Relaxed structures: Sn5S8Se2

In Sn5S8Se2, one S atom in 24 (site 3 of 4) was replaced by Cl, As or Br. All runs used one cell of 45 atoms, in which the atoms and the lattice relaxed.

Sn5S8Se2 (P-3m1), relaxed in r2SCAN+D3(BJ):
{"group": "P-3m1", "cell": {"a": 3.692, "c": 30.041}, "sites": [["S", "2d", "1/3", "2/3", 0.0483], ["S", "2d", "1/3", "2/3", 0.4499], ["S", "2d", "1/3", "2/3", 0.6467], ["S", "2d", "1/3", "2/3", 0.8519], ["Se", "2d", "1/3", "2/3", 0.2502], ["Sn", "1a", 0, 0, 0], ["Sn", "2c", 0, 0, 0.1966], ["Sn", "2c", 0, 0, 0.4016]]}

Sn5S8Se2 (P-3m1), relaxed in rVV10:
{"group": "P-3m1", "cell": {"a": 3.78, "c": 29.395}, "sites": [["S", "2d", "1/3", "2/3", 0.0502], ["S", "2d", "1/3", "2/3", 0.4521], ["S", "2d", "1/3", "2/3", 0.6485], ["S", "2d", "1/3", "2/3", 0.8544], ["Se", "2d", "1/3", "2/3", 0.2522], ["Sn", "1a", 0, 0, 0], ["Sn", "2c", 0, 0, 0.1962], ["Sn", "2c", 0, 0, 0.4018]]}

Sn5S8Se2 (P-3m1), relaxed in r2SCAN+rVV10:
{"group": "P-3m1", "cell": {"a": 3.694, "c": 30.089}, "sites": [["S", "2d", "1/3", "2/3", 0.1481], ["S", "2d", "1/3", "2/3", 0.3533], ["S", "2d", "1/3", "2/3", 0.5501], ["S", "2d", "1/3", "2/3", 0.9517], ["Se", "2d", "1/3", "2/3", 0.7498], ["Sn", "1a", 0, 0, 0], ["Sn", "2c", 0, 0, 0.1966], ["Sn", "2c", 0, 0, 0.4016]]}

Sn5S8Se2 (P-3m1), relaxed in HSE06+D3(BJ):
{"group": "P-3m1", "cell": {"a": 3.655, "c": 28.947}, "sites": [["S", "2d", "1/3", "2/3", 0.1466], ["S", "2d", "1/3", "2/3", 0.3517], ["S", "2d", "1/3", "2/3", 0.5488], ["S", "2d", "1/3", "2/3", 0.9503], ["Se", "2d", "1/3", "2/3", 0.7481], ["Sn", "1a", 0, 0, 0], ["Sn", "2c", 0, 0, 0.1965], ["Sn", "2c", 0, 0, 0.4015]]}

Cl substituting for S (site 3 of 4) in Sn5S8Se2 (P-3m1), 1 in 24, spin-polarized, relaxed in r2SCAN+D3(BJ):
{"group": "P31m", "cell": {"a": 6.413, "c": 30.103}, "sites": [["Cl", "1a", 0, 0, 0.9496], ["S", "1a", 0, 0, 0.1491], ["S", "1a", 0, 0, 0.3534], ["S", "1a", 0, 0, 0.5499], ["S", "2b", "1/3", "2/3", 0.1487], ["S", "2b", "1/3", "2/3", 0.3534], ["S", "2b", "1/3", "2/3", 0.5499], ["S", "2b", "1/3", "2/3", 0.9515], ["S", "3c", 0, 0.6667, 0.6461], ["S", "3c", 0, 0.6667, 0.4496], ["S", "3c", 0, 0.6668, 0.8508], ["S", "3c", 0, 0.6815, 0.0493], ["Se", "1a", 0, 0, 0.7489], ["Se", "2b", "1/3", "2/3", 0.749], ["Se", "3c", 0, 0.6665, 0.2506], ["Sn", "3c", 0, 0.3333, 0.8023], ["Sn", "3c", 0, 0.3333, 0.5979], ["Sn", "3c", 0, 0.3333, 0.4016], ["Sn", "3c", 0, 0.3334, 0.1974], ["Sn", "3c", 0, 0.3519, 0.0024]]}

Cl substituting for S (site 3 of 4) in Sn5S8Se2 (P-3m1), 1 in 24, spin-polarized, relaxed in rVV10:
{"group": "P31m", "cell": {"a": 6.568, "c": 29.441}, "sites": [["Cl", "1a", 0, 0, 0.9473], ["S", "1a", 0, 0, 0.1471], ["S", "1a", 0, 0, 0.3517], ["S", "1a", 0, 0, 0.5475], ["S", "2b", "1/3", "2/3", 0.1465], ["S", "2b", "1/3", "2/3", 0.3518], ["S", "2b", "1/3", "2/3", 0.5475], ["S", "2b", "1/3", "2/3", 0.9495], ["S", "3c", 0, 0.6665, 0.8528], ["S", "3c", 0, 0.6667, 0.6477], ["S", "3c", 0, 0.6667, 0.452], ["S", "3c", 0, 0.6804, 0.0515], ["Se", "1a", 0, 0, 0.7464], ["Se", "2b", "1/3", "2/3", 0.7465], ["Se", "3c", 0, 0.6664, 0.2531], ["Sn", "3c", 0, 0.3333, 0.5975], ["Sn", "3c", 0, 0.3334, 0.8022], ["Sn", "3c", 0, 0.3334, 0.402], ["Sn", "3c", 0, 0.3335, 0.1973], ["Sn", "3c", 0, 0.3519, 0.0027]]}

Cl substituting for S (site 3 of 4) in Sn5S8Se2 (P-3m1), 1 in 24, spin-polarized, relaxed in r2SCAN+rVV10:
{"group": "P31m", "cell": {"a": 6.415, "c": 30.143}, "sites": [["Cl", "1a", 0, 0, 0.9495], ["S", "1a", 0, 0, 0.1492], ["S", "1a", 0, 0, 0.3535], ["S", "1a", 0, 0, 0.5498], ["S", "2b", "1/3", "2/3", 0.1488], ["S", "2b", "1/3", "2/3", 0.3535], ["S", "2b", "1/3", "2/3", 0.5498], ["S", "2b", "1/3", "2/3", 0.9515], ["S", "3c", 0, 0.6667, 0.6461], ["S", "3c", 0, 0.6667, 0.4498], ["S", "3c", 0, 0.6668, 0.8507], ["S", "3c", 0, 0.6814, 0.0492], ["Se", "1a", 0, 0, 0.7488], ["Se", "2b", "1/3", "2/3", 0.7488], ["Se", "3c", 0, 0.6665, 0.2508], ["Sn", "3c", 0, 0.3333, 0.8021], ["Sn", "3c", 0, 0.3333, 0.5979], ["Sn", "3c", 0, 0.3333, 0.4017], ["Sn", "3c", 0, 0.3334, 0.1975], ["Sn", "3c", 0, 0.3518, 0.0024]]}

As substituting for S (site 3 of 4) in Sn5S8Se2 (P-3m1), 1 in 24, spin-polarized, relaxed in r2SCAN+D3(BJ):
{"group": "P31m", "cell": {"a": 6.431, "c": 29.702}, "sites": [["As", "1a", 0, 0, 0.9485], ["S", "1a", 0, 0, 0.1461], ["S", "1a", 0, 0, 0.3529], ["S", "1a", 0, 0, 0.5511], ["S", "2b", "1/3", "2/3", 0.1461], ["S", "2b", "1/3", "2/3", 0.3529], ["S", "2b", "1/3", "2/3", 0.551], ["S", "2b", "1/3", "2/3", 0.9492], ["S", "3c", 0, 0.6654, 0.0473], ["S", "3c", 0, 0.6666, 0.6482], ["S", "3c", 0, 0.6667, 0.4502], ["S", "3c", 0, 0.6687, 0.8548], ["Se", "1a", 0, 0, 0.7515], ["Se", "2b", "1/3", "2/3", 0.7521], ["Se", "3c", 0, 0.6667, 0.2489], ["Sn", "3c", 0, 0.3322, 0.8058], ["Sn", "3c", 0, 0.3333, 0.1949], ["Sn", "3c", 0, 0.3333, 0.4015], ["Sn", "3c", 0, 0.3334, 0.5996], ["Sn", "3c", 0, 0.3442, 0.998]]}

As substituting for S (site 3 of 4) in Sn5S8Se2 (P-3m1), 1 in 24, spin-polarized, relaxed in rVV10 (doubtful):
{"group": "P31m", "cell": {"a": 6.595, "c": 28.812}, "sites": [["As", "1a", 0, 0, 0.9429], ["S", "1a", 0, 0, 0.1421], ["S", "1a", 0, 0, 0.3503], ["S", "1a", 0, 0, 0.5489], ["S", "2b", "1/3", "2/3", 0.1419], ["S", "2b", "1/3", "2/3", 0.3503], ["S", "2b", "1/3", "2/3", 0.5489], ["S", "2b", "1/3", "2/3", 0.9467], ["S", "3c", 0, 0.6626, 0.0492], ["S", "3c", 0, 0.6664, 0.6509], ["S", "3c", 0, 0.6667, 0.4523], ["S", "3c", 0, 0.671, 0.8599], ["Se", "1a", 0, 0, 0.7507], ["Se", "2b", "1/3", "2/3", 0.7515], ["Se", "3c", 0, 0.6667, 0.2502], ["Sn", "3c", 0, 0.3313, 0.8081], ["Sn", "3c", 0, 0.3331, 0.1932], ["Sn", "3c", 0, 0.3333, 0.4013], ["Sn", "3c", 0, 0.3335, 0.5998], ["Sn", "3c", 0, 0.3407, 0.9973]]}

As substituting for S (site 3 of 4) in Sn5S8Se2 (P-3m1), 1 in 24, spin-polarized, relaxed in r2SCAN+rVV10:
{"group": "P31m", "cell": {"a": 6.434, "c": 29.742}, "sites": [["As", "1a", 0, 0, 0.9485], ["S", "1a", 0, 0, 0.1462], ["S", "1a", 0, 0, 0.3528], ["S", "1a", 0, 0, 0.5509], ["S", "2b", "1/3", "2/3", 0.1462], ["S", "2b", "1/3", "2/3", 0.3528], ["S", "2b", "1/3", "2/3", 0.5509], ["S", "2b", "1/3", "2/3", 0.9493], ["S", "3c", 0, 0.6653, 0.0474], ["S", "3c", 0, 0.6666, 0.6482], ["S", "3c", 0, 0.6667, 0.4501], ["S", "3c", 0, 0.6687, 0.8548], ["Se", "1a", 0, 0, 0.7515], ["Se", "2b", "1/3", "2/3", 0.7521], ["Se", "3c", 0, 0.6667, 0.249], ["Sn", "3c", 0, 0.3322, 0.8058], ["Sn", "3c", 0, "1/3", 0.195], ["Sn", "3c", 0, "1/3", 0.4014], ["Sn", "3c", 0, 0.3334, 0.5994], ["Sn", "3c", 0, 0.3442, 0.9981]]}

As substituting for S (site 3 of 4) in Sn5S8Se2 (P-3m1), 1 in 24, spin-polarized, relaxed in HSE06+D3(BJ):
{"group": "P31m", "cell": {"a": 6.366, "c": 28.594}, "sites": [["As", "1a", 0, 0, 0.946], ["S", "1a", 0, 0, 0.1446], ["S", "1a", 0, 0, 0.3513], ["S", "1a", 0, 0, 0.5498], ["S", "2b", "1/3", "2/3", 0.1446], ["S", "2b", "1/3", "2/3", 0.3513], ["S", "2b", "1/3", "2/3", 0.5497], ["S", "2b", "1/3", "2/3", 0.9473], ["S", "3c", 0, 0.6659, 0.0484], ["S", "3c", 0, 0.6665, 0.6499], ["S", "3c", 0, 0.6667, 0.4515], ["S", "3c", 0, 0.6696, 0.8568], ["Se", "1a", 0, 0, 0.75], ["Se", "2b", "1/3", "2/3", 0.7508], ["Se", "3c", 0, 0.6667, 0.2507], ["Sn", "3c", 0, 0.3318, 0.8063], ["Sn", "3c", 0, 0.3333, 0.4013], ["Sn", "3c", 0, 0.3334, 0.1948], ["Sn", "3c", 0, 0.3334, 0.5997], ["Sn", "3c", 0, 0.3438, 0.9976]]}

Br substituting for S (site 3 of 4) in Sn5S8Se2 (P-3m1), 1 in 24, spin-polarized, relaxed in r2SCAN+D3(BJ):
{"group": "P31m", "cell": {"a": 6.419, "c": 30.231}, "sites": [["Br", "1a", 0, 0, 0.9456], ["S", "1a", 0, 0, 0.1504], ["S", "1a", 0, 0, 0.3538], ["S", "1a", 0, 0, 0.5493], ["S", "2b", "1/3", "2/3", 0.1502], ["S", "2b", "1/3", "2/3", 0.3538], ["S", "2b", "1/3", "2/3", 0.5493], ["S", "2b", "1/3", "2/3", 0.9539], ["S", "3c", 0, 0.6659, 0.8487], ["S", "3c", 0, 0.6667, 0.4496], ["S", "3c", 0, 0.6667, 0.6451], ["S", "3c", 0, 0.679, 0.051], ["Se", "1a", 0, 0, 0.7475], ["Se", "2b", "1/3", "2/3", 0.7474], ["Se", "3c", 0, 0.6665, 0.2516], ["Sn", "3c", 0, 0.3333, 0.5971], ["Sn", "3c", 0, 0.3333, 0.4018], ["Sn", "3c", 0, 0.3333, 0.8004], ["Sn", "3c", 0, 0.3334, 0.1985], ["Sn", "3c", 0, 0.3519, 0.0043]]}

Br substituting for S (site 3 of 4) in Sn5S8Se2 (P-3m1), 1 in 24, spin-polarized, relaxed in rVV10:
{"group": "P31m", "cell": {"a": 6.574, "c": 29.567}, "sites": [["Br", "1a", 0, 0, 0.9436], ["S", "1a", 0, 0, 0.1485], ["S", "1a", 0, 0, 0.3521], ["S", "1a", 0, 0, 0.5468], ["S", "2b", "1/3", "2/3", 0.1479], ["S", "2b", "1/3", "2/3", 0.3521], ["S", "2b", "1/3", "2/3", 0.5468], ["S", "2b", "1/3", "2/3", 0.9521], ["S", "3c", 0, 0.6652, 0.8506], ["S", "3c", 0, 0.6667, 0.4518], ["S", "3c", 0, 0.6667, 0.6466], ["S", "3c", 0, 0.6802, 0.0535], ["Se", "1a", 0, 0, 0.7449], ["Se", "2b", "1/3", "2/3", 0.7447], ["Se", "3c", 0, 0.6665, 0.254], ["Sn", "3c", 0, 0.3333, 0.5966], ["Sn", "3c", 0, 0.3334, 0.4021], ["Sn", "3c", 0, 0.3335, 0.1985], ["Sn", "3c", 0, 0.3335, 0.8003], ["Sn", "3c", 0, 0.3531, 0.0049]]}

Br substituting for S (site 3 of 4) in Sn5S8Se2 (P-3m1), 1 in 24, spin-polarized, relaxed in r2SCAN+rVV10:
{"group": "P31m", "cell": {"a": 6.421, "c": 30.27}, "sites": [["Br", "1a", 0, 0, 0.9455], ["S", "1a", 0, 0, 0.1505], ["S", "1a", 0, 0, 0.3539], ["S", "1a", 0, 0, 0.5492], ["S", "2b", "1/3", "2/3", 0.1502], ["S", "2b", "1/3", "2/3", 0.3539], ["S", "2b", "1/3", "2/3", 0.5493], ["S", "2b", "1/3", "2/3", 0.9538], ["S", "3c", 0, 0.6659, 0.8487], ["S", "3c", 0, 0.6667, 0.4497], ["S", "3c", 0, 0.6667, 0.6451], ["S", "3c", 0, 0.679, 0.051], ["Se", "1a", 0, 0, 0.7473], ["Se", "2b", "1/3", "2/3", 0.7473], ["Se", "3c", 0, 0.6665, 0.2517], ["Sn", "3c", 0, 0.3333, 0.5971], ["Sn", "3c", 0, 0.3333, 0.8003], ["Sn", "3c", 0, 0.3333, 0.4019], ["Sn", "3c", 0, 0.3334, 0.1986], ["Sn", "3c", 0, 0.3518, 0.0042]]}
